La4RuCu (Cmmm)

This crystal was modelled from La4RuIr (Cmmm) by replacing Ir by Cu.

How was it computed?
We optimised the atoms and lattice with plane-wave r2SCAN in our DFT code, keeping the symmetry. For comparison we relaxed it with PBEsol (our DFT code).

Computing times, on virtual CPUs of a shared AMD EPYC server
Method | k-points | One run
r2SCAN (our DFT code) | 5×5×8 | 53 s on 1 CPU
PBEsol (our DFT code) | 5×5×8 | 35 s on 1 CPU
mBEEF (VASP) | 5×5×8 | not given
HSE06 (our DFT code) | 4×4×7 | 80 s on 2 CPUs
HSEsol (our DFT code) | 4×4×7 | 67 s on 2 CPUs
One run is the wall time to compute the 6-atom cell from scratch, at fixed geometry with those k-points, plus any analysis of its bands, orbitals and charges, which differs between methods.

The plasma energy is the unscreened one, from the bands' slopes on the Fermi surface, which was sampled on a fine grid of its own, and not on the k-mesh. It is not the plasmon's energy, which is shifted by transitions between bands. Among metals that have been measured, Drude fits to optical data mostly come within 10% of such values for simple and noble metals. They are up to about 40% lower for transition metals and their compounds, and lower still for strongly correlated ones. The mean over directions is a root mean square. The product ρλ of resistivity and mean free path follows from the Fermi surface alone, which was sampled on a fine grid of its own, and not on the k-mesh. It assumes one mean free path λ for all electrons, and gives neither ρ nor λ by itself. The smaller it is, the less resistivity a thin film's or wire's surfaces add. As a guide to real films it is rough: among metals that have been measured, fits to resistivity against thickness match it for some, and are larger for most, at times tenfold. The mean over directions is a harmonic one.

Where are the atoms?
Orthorhombic, Cmmm (No. 65), with a = 9.361 Å, b = 9.752 Å, c = 4.396 Å
Ru 2a (0, 0, 0)
La 4g (0.294, 0, 0), 4j (0, 0.189, 1/2)
Cu 2c (0, 1/2, 1/2)

What does the calculation predict?
Property | Method and value
Formation energy (eV/atom) | r2SCAN gives −0.109, PBEsol gives −0.015
Volume per atom (Å³) | r2SCAN gives 33.44, PBEsol gives 31.83
Drude plasma energy (mean over directions), in eV | r2SCAN gives 2.76, PBEsol gives 2.93
Resistivity times mean free path, ρλ (mean over directions), in 10⁻¹⁶ Ω m² | r2SCAN gives 18.5, PBEsol gives 17.0

It has no band gap in r2SCAN, and the states at the Fermi level are mainly La d. It has none in HSE06 or HSEsol either. PBEsol in the program GPAW has no result, as it didn't converge within the allowed steps. LDA in the program GPAW has no result, as it didn't converge within the allowed steps.

What is known of its stability?
At 0 K, PBEsol finds it unstable, with imaginary vibration at the zone centre (down to 28i cm⁻¹).